Relaxed structures: Fe2Ir3

Films of Fe2Ir3 with (10-11) faces were cut to different thicknesses. Each has the bulk's composition, and bare surfaces. Indices refer to the conventional cell of the ordered crystal (R-3m). On the cubic axes of the simpler crystal in which Fe and Ir aren't told apart, (10-11) is of the type {733}. The in-plane lattice was held at the bulk's, and all atoms relaxed.

Fe2Ir3 (R-3m), spin-polarized, relaxed in PBEsol:
{"group": "R-3m", "cell": {"a": 2.665, "c": 31.761}, "sites": [["Fe", "6c", 0, 0, 0.3995], ["Ir", "3a", 0, 0, 0], ["Ir", "6c", 0, 0, 0.2028]]}

The (10-11) surface of Fe2Ir3 (R-3m), 4.6 Å film, spin-polarized, relaxed in r2SCAN:
10
Lattice="10.8316 -0.0016 0 -0.3363 2.6798 0 0 0 17.1395" pbc="T T F"
Fe 8.511 2.429 6.404
Ir 4.314 0.541 7.493
Ir 10.486 1.316 7.451
Ir 6.379 2.162 7.496
Fe 1.856 0.233 8.234
Fe 8.304 1.042 8.906
Ir 5.845 0.734 9.647
Ir 3.444 1.793 9.643
Ir 10.169 2.637 9.688
Fe 1.312 1.526 10.736

The (10-11) surface of Fe2Ir3 (R-3m), 4.6 Å film, spin-polarized, relaxed in PBEsol:
10
Lattice="10.698 -0.0001 0 -0.3318 2.644 0 0 0 17.1395" pbc="T T F"
Fe 8.454 2.404 6.492
Ir 6.205 2.122 7.266
Ir 10.481 1.316 7.482
Ir 4.16 0.522 7.652
Fe 1.854 0.233 8.581
Fe 8.181 1.027 8.558
Ir 5.874 0.737 9.488
Ir 9.919 2.588 9.658
Ir 3.497 1.782 9.874
Fe 1.248 1.499 10.647

The (10-11) surface of Fe2Ir3 (R-3m), 6.9 Å film, spin-polarized, relaxed in r2SCAN:
15
Lattice="10.8316 -0.0016 0 -0.3363 2.6798 0 0 0 19.4408" pbc="T T F"
Fe 8.256 2.397 6.566
Ir 4.189 0.526 7.182
Ir 10.432 1.309 7.432
Ir 6.116 2.129 7.75
Fe 1.845 0.232 8.124
Fe 8.323 1.045 8.787
Ir 3.573 1.809 9.347
Ir 10.159 2.636 9.72
Ir 6.25 0.784 10.093
Fe 1.5 1.549 10.654
Fe 7.979 2.362 11.316
Ir 3.707 0.465 11.69
Ir 10.223 1.283 12.008
Ir 5.635 2.068 12.259
Fe 1.567 0.197 12.874

The (10-11) surface of Fe2Ir3 (R-3m), 6.9 Å film, spin-polarized, relaxed in PBEsol:
15
Lattice="10.698 -0.0001 0 -0.3318 2.644 0 0 0 19.4408" pbc="T T F"
Fe 8.221 2.375 6.757
Ir 4.082 0.512 7.141
Ir 10.407 1.306 7.49
Ir 6.018 2.098 7.794
Fe 1.867 0.234 8.293
Fe 8.191 1.028 8.743
Ir 3.588 1.793 9.339
Ir 10.034 2.602 9.72
Ir 6.114 0.767 10.101
Fe 1.512 1.533 10.697
Fe 7.836 2.326 11.147
Ir 3.685 0.462 11.646
Ir 9.993 1.254 11.95
Ir 5.621 2.048 12.3
Fe 1.481 0.186 12.684

The (10-11) surface of Fe2Ir3 (R-3m), 9.2 Å film, spin-polarized, relaxed in r2SCAN:
20
Lattice="10.8316 -0.0016 0 -0.3363 2.6798 0 0 0 21.742" pbc="T T F"
Fe 8.256 2.397 6.656
Ir 4.167 0.523 7.058
Ir 10.475 1.315 7.435
Ir 6.069 2.123 7.773
Fe 1.893 0.238 8.13
Fe 8.286 1.04 8.772
Ir 3.623 1.816 9.294
Ir 10.203 2.642 9.694
Ir 6.096 0.765 10.138
Fe 1.523 1.552 10.694
Fe 7.964 2.361 11.048
Ir 3.727 0.468 11.604
Ir 10.116 1.27 12.048
Ir 5.864 2.097 12.448
Fe 1.538 0.193 12.97
Fe 7.93 0.995 13.612
Ir 3.418 1.79 13.969
Ir 9.844 2.597 14.307
Ir 5.656 0.71 14.684
Fe 1.232 1.516 15.086

The (10-11) surface of Fe2Ir3 (R-3m), 9.2 Å film, spin-polarized, relaxed in PBEsol:
20
Lattice="10.698 -0.0001 0 -0.3318 2.644 0 0 0 21.742" pbc="T T F"
Fe 8.196 2.371 6.786
Ir 4.089 0.513 7.081
Ir 10.392 1.304 7.494
Ir 6.009 2.097 7.805
Fe 1.882 0.236 8.279
Fe 8.187 1.028 8.792
Ir 3.624 1.798 9.317
Ir 10.053 2.605 9.738
Ir 6.063 0.761 10.159
Fe 1.525 1.534 10.68
Fe 7.846 2.327 11.062
Ir 3.64 0.457 11.583
Ir 10.016 1.257 12.004
Ir 5.747 2.064 12.426
Fe 1.516 0.19 12.95
Fe 7.821 0.982 13.463
Ir 3.362 1.765 13.937
Ir 9.677 2.557 14.248
Ir 5.614 0.705 14.661
Fe 1.175 1.49 14.956
